Relaxed structures: Zr3Te2S

One point defect at a time was put into Zr3Te2S: Zr vacancy; Te vacancy; Zr interstitial. The perfect cell has 24 atoms. Its lattice was held, and the atoms relaxed.

A neutral Te vacancy in Zr3Te2S (R32), 24-atom cell, relaxed in PBE:
{"group": "R3", "cell": {"a": 12.804, "c": 11.275}, "sites": [["S", "3a", 0, 0, 0.1673], ["S", "9b", 0.0033, 0.5022, 0.1653], ["Te", "3a", 0, 0, 0.8225], ["Te", "9b", 0.1654, 0.3342, 0.8423], ["Te", "9b", 0.1682, 0.337, 0.1595], ["Zr", "9b", 0.0009, 0.6782, 0.667], ["Zr", "9b", 0.0021, 0.1736, 0.6643], ["Zr", "9b", 0.0125, 0.16, 0.335], ["Zr", "9b", 0.1654, 0.0098, 0.0006]]}

A neutral Zr interstitial in Zr3Te2S (R32), 24-atom cell, relaxed in PBE:
25
Lattice="-6.4019 -3.6961 -3.7582 0 -7.3922 3.7582 -6.4019 3.6961 3.7582" pbc="T T T"
S -6.658 -3.403 -2.249
Te -3.312 -1.871 -1.72
Zr -6.354 -5.117 -0.607
Zr -7.262 -1.841 -0.075
Zr -10.971 -0.017 0.176
Zr -3.815 -3.743 0.332
Zr -8.698 -4.479 1.014
Te -6.485 -7.211 1.712
S -6.517 -0.056 1.69
Te -9.674 -1.853 1.807
Te -6.16 -3.687 1.896
Te -9.65 -9.13 1.953
S -3.242 -5.6 2.038
Te -2.978 -1.613 2.096
S -9.841 -5.89 2.463
Zr -4.73 0.208 3.546
Zr -7.511 -1.838 3.611
Zr -1.287 -5.589 3.695
Zr -7.425 1.872 3.743
Zr -4.404 -7.268 3.811
Zr -7.597 -5.669 3.833
Zr -10.534 -3.734 3.774
Zr -4.143 -3.567 3.842
Te -6.479 -3.702 5.524
Te -6.469 -0.163 5.642
